Mn5SnGe2 (Pbam)

The starting structure is that of Rh5Ge3 (Pbam), with Rh replaced by Mn, and the Ge on one of its sites replaced by Sn.

Method
VASP relaxed the atoms and the lattice in PBE, with PBE PAW potentials (Mn_pv, Ge_d, Sn_d), a 520 eV cutoff, Gaussian smearing of 0.1 eV and 5×3×7 k-points along the computed cell's own vectors. The spins are collinear and spin–orbit coupling is left out, so no moment has an orbital part. An atom's moment is the part within a sphere round it, so the atoms' moments needn't add up to the cell's. In a test, such moments on V to Ni lay typically 0.2 to 0.4 μB from measured ordered moments. In a test, a search of spin orders like the one below ended with antiparallel spins for three in four known antiferromagnets, and with parallel ones for seven in eight ferromagnets.

Computing times, on virtual CPUs of a shared Intel Xeon server
Method | k-points | Work | Runs | Total CPU time
PBE (VASP) | 5×3×7 | 1 cell of 16 atoms, relaxed | 6 | 3.1 h
A total includes any relaxation, mostly from another method's geometry, and further runs for band edges, spin states, other properties or references, whose cells and meshes can differ.

The PBE formation energy is against the pure elements, each relaxed by the same method, and has no fitted corrections. In a test on known compounds, such values lay typically 0.05 eV per atom from measured enthalpies, and over 0.18 in one case of ten.

Structure
The crystal is orthorhombic, Pbam (No. 55), with a = 5.514 Å, b = 11.058 Å, c = 3.667 Å. These and the sites are of the conventional cell, and the computed one has 16 atoms.

Element | Site | Position | Spin moment in PBE (μB)
Mn | 4g | 0.4568, 0.2453, 0 | 2.16
Mn | 4h | 0.2342, 0.3737, 1/2 | 2.36
Mn | 2a | 0, 0, 0 | 2.62
Ge | 4h | 0.1858, 0.1455, 1/2 | −0.12
Sn | 2c | 0, 1/2, 0 | −0.09

Results
Net spin moment of the 16-atom cell: PBE gives 23.10 μB
Formation energy: PBE gives 0.071 eV/atom
Volume: PBE gives 13.98 Å³ per atom

In PBE the state given has parallel spins, and no gap or one of under 0.1 eV. Its spins started with sizes of 4 μB on Mn. The crystal was first relaxed from a start with parallel spins, and two other patterns of signs were then tried at that geometry. The first state is the one given. The nearest other had antiparallel spins that don't cancel, with a net moment of 17.99 μB for this cell, and lay 25 meV per atom of Mn above it. An order that wasn't tried may lie lower. The relaxation kept the symmetry of the atoms and their starting spins. Any distortions of under 0.02 Å were then averaged out.

As the formation energy is positive, the crystal is unstable against its elements in this method.